Crystal record: Ni4Sn5Ge3 (P-43m)

This crystal was derived from NiSn2 (Fm-3m) by replacing 37.5% of the Sn by Ge in an ordered pattern.

Method
The geometry is from r2SCAN (500 eV cutoff) under symmetry constraints. Values from the hybrid HSE06, PBEsol and the machine-learned potential MACE-MPA-0 follow a separate relaxation.

Computing times, on virtual CPUs of a shared AMD EPYC server
Method | k-points | One run
r2SCAN | 6×6×6 | 78 s on 1 CPU
PBEsol | 6×6×6 | 47 s on 1 CPU
HSE06 | 6×6×6 | 78 s on 12 CPUs
MACE-MPA-0 | n/a | under 1 s on 1 CPU
One run is the wall time to compute the 12-atom cell from scratch, at fixed geometry with those k-points, plus any analysis of its bands, orbitals and charges, which differs between methods.

The properties listed below are for a state with no moment on Ni. HSE06 tends to make a metal's bands too wide and its moments too large, so a GGA is often nearer to measurement. The density of states is a broadened average over interpolated bands, and can be 20% or more from the value at the Fermi level itself.

Properties
Property | Method and value
Formation energy (eV/atom) | r2SCAN gives −0.087, HSE06 gives −0.142, PBEsol gives −0.198, MACE-MPA-0 gives −0.141
Volume per atom (Å³) | r2SCAN gives 18.32, HSE06 gives 18.22, PBEsol gives 18.14, MACE-MPA-0 gives 19.02
Bulk modulus (GPa) | HSE06 gives 104, PBEsol gives 105, MACE-MPA-0 gives 86
Density of states within 0.4 eV of E_F (states/eV per atom) | r2SCAN gives 0.34, HSE06 gives 0.28, PBEsol gives 0.38

It has no band gap in r2SCAN, and the states at the Fermi level are mainly Ni d and Sn p. It has none in HSE06 either. With 7×7×7 k-points in place of 6×6×6, r2SCAN gives a density of states within 0.4 eV of E_F of 0.39 states/eV per atom.

Stability
At 0 K, r2SCAN finds no imaginary vibration at the zone centre. Its r2SCAN energy of mixing from NiSn2 and NiGe2 in the Fm-3m structure is +38 meV/atom.

Structure
Cubic, P-43m (No. 215), with a = 6.036 Å
Ni 4e (0.246, 0.246, 0.246)
Ge 3d (0, 0, 1/2)
Sn 1b (1/2, 1/2, 1/2), 3c (0, 1/2, 1/2), 1a (0, 0, 0)